Monoclinic Ni4InSb from first principles

Ni4InSb was built from Ni4ZnSb (C2/m) by replacing Zn by Ag, then replacing Ag by In.

How was it computed?
The geometry is from r2SCAN (our DFT code, 500 eV cutoff) under symmetry constraints. Values from the hybrid HSE06 (our DFT code) and PBEsol (our DFT code) follow a separate relaxation.

Computing times, on virtual CPUs of a shared AMD EPYC server
Method | k-points | One run
r2SCAN (our DFT code) | 9×9×8 | 1.7 min on 1 CPU
PBEsol (our DFT code) | 9×9×8 | 69 s on 1 CPU
r2SCAN+rVV10 (our DFT code) | 9×9×8 | 56 s on 1 CPU
HSE06 (our DFT code) | 7×7×7 | 59 s on 4 CPUs
PBEsol+DMFT (w2dynamics) | 8×8×8 | not given
One run is the wall time to compute the 6-atom cell from scratch, at fixed geometry with those k-points, plus any analysis of its bands, orbitals and charges, which differs between methods. DMFT's k-points and times are for primitive cells, which can have fewer atoms, and one run covers its bands and all the iterations of its loop.

The cell's proportions changed by 25% as it relaxed. A machine-learned potential finds that this structure, once disturbed, distorts and gains at least 61 meV per atom. The relaxed crystal lies within 0.1 Å of the higher symmetry Cmmm. In a test of crystals so near a higher symmetry, about one in twenty had stopped over 1 meV per atom short of its minimum. The properties listed below are for a state with no moment on Ni. HSE06 tends to make a metal's bands too wide and its moments too large, so a GGA is often nearer to measurement. The density of states is a broadened average over interpolated bands, and can be 20% or more from the value at the Fermi level itself.

Where are the atoms?
The crystal is monoclinic (C2/m). Its primitive cell in fractional coordinates:
a, b, c = 4.56, 4.56, 4.546 Å; α, β, γ = 89.79°, 89.79°, 120.13°
Ni 0.6676 0.3324 0
Ni 0.3324 0.6676 0
Ni 0.8303 0.1697 0.5
Ni 0.1697 0.8303 0.5
In 0 0 0
Sb 0.5 0.5 0.5

What does the calculation predict?
Property | r2SCAN | HSE06 | PBEsol
Formation energy (eV/atom) | 0.009 | −0.090 | −0.051
Volume per atom (Å³) | 13.63 | 13.58 | 13.46
Bulk modulus (GPa) | n/a | 153 | 160
Density of states at E_F (states/eV per atom) | 0.61 | 0.36 | 0.65
Highest phonon at Γ (cm⁻¹) | 223 | 224 | 228

It has no band gap in r2SCAN, and the states at the Fermi level are mainly Ni d. It has none in HSE06 either. SOGGA11 in the program VASP disagrees on the volume per atom, giving 15.16 Å³. Dynamical mean-field theory (PBEsol+DMFT in w2dynamics; U = 8.5 eV and J = 0.93 eV on Ni d; a static U of 2 eV on Sb p) describes the paramagnet at 600 K. Such results depend on U and J, and some true Mott insulators stay metals. The paramagnet is a Fermi liquid. It has a mass enhancement of 1.4 and no large unscreened d moment.

What is known of its stability?
At 0 K, r2SCAN finds it unstable, with imaginary vibration at the zone centre (down to 65i cm⁻¹).